Relaxed structures: NbCr2

A uniaxial stress strained NbCr2 along [110]. Positive strain is tensile. The atoms and the rest of the lattice relaxed, so that the only stress is the imposed one.

NbCr2 (Fd-3m), -1% uniaxial strain along [110], relaxed in r2SCAN (VASP):
{"group": "Imma", "cell": {"a": 4.828, "b": 4.889, "c": 6.934}, "sites": [["Cr", "4a", 0, 0, 0], ["Cr", "4d", 0.25, 0.25, 0.75], ["Nb", "4e", 0, 0.25, 0.3752]]}

NbCr2 (Fd-3m), -1% uniaxial strain along [110], relaxed in PBEsol (GPAW):
{"group": "Imma", "cell": {"a": 4.808, "b": 4.872, "c": 6.9}, "sites": [["Cr", "4a", 0, 0, 0], ["Cr", "4d", 0.25, 0.25, 0.75], ["Nb", "4e", 0, 0.25, 0.3751]]}

NbCr2 (Fd-3m), +1% uniaxial strain along [110], relaxed in r2SCAN (VASP):
{"group": "Imma", "cell": {"a": 4.868, "b": 4.926, "c": 6.856}, "sites": [["Cr", "4a", 0, 0, 0], ["Cr", "4d", 0.25, 0.25, 0.75], ["Nb", "4e", 0, 0.25, 0.375]]}

NbCr2 (Fd-3m), +1% uniaxial strain along [110], relaxed in PBEsol (GPAW):
{"group": "Imma", "cell": {"a": 4.843, "b": 4.906, "c": 6.837}, "sites": [["Cr", "4a", 0, 0, 0], ["Cr", "4d", 0.25, 0.25, 0.75], ["Nb", "4e", 0, 0.25, 0.375]]}

NbCr2 (Fd-3m), +2% uniaxial strain along [110], relaxed in r2SCAN (VASP):
{"group": "Imma", "cell": {"a": 4.863, "b": 4.975, "c": 6.812}, "sites": [["Cr", "4a", 0, 0, 0], ["Cr", "4d", 0.25, 0.25, 0.75], ["Nb", "4e", 0, 0.25, 0.3749]]}

NbCr2 (Fd-3m), +2% uniaxial strain along [110], relaxed in PBEsol (GPAW):
{"group": "Imma", "cell": {"a": 4.831, "b": 4.954, "c": 6.805}, "sites": [["Cr", "4a", 0, 0, 0], ["Cr", "4d", 0.25, 0.25, 0.75], ["Nb", "4e", 0, 0.25, 0.3749]]}

NbCr2 (Fd-3m), +2% uniaxial strain along [110], other dimensions held, relaxed in r2SCAN (VASP):
{"group": "Imma", "cell": {"a": 4.877, "b": 4.975, "c": 6.897}, "sites": [["Cr", "4a", 0, 0, 0], ["Cr", "4d", 0.25, 0.25, 0.75], ["Nb", "4e", 0, 0.25, 0.3751]]}

NbCr2 (Fd-3m), +2% uniaxial strain along [110], other dimensions held, relaxed in PBEsol (GPAW):
{"group": "Imma", "cell": {"a": 4.857, "b": 4.954, "c": 6.869}, "sites": [["Cr", "4a", 0, 0, 0], ["Cr", "4d", 0.25, 0.25, 0.75], ["Nb", "4e", 0, 0.25, 0.375]]}
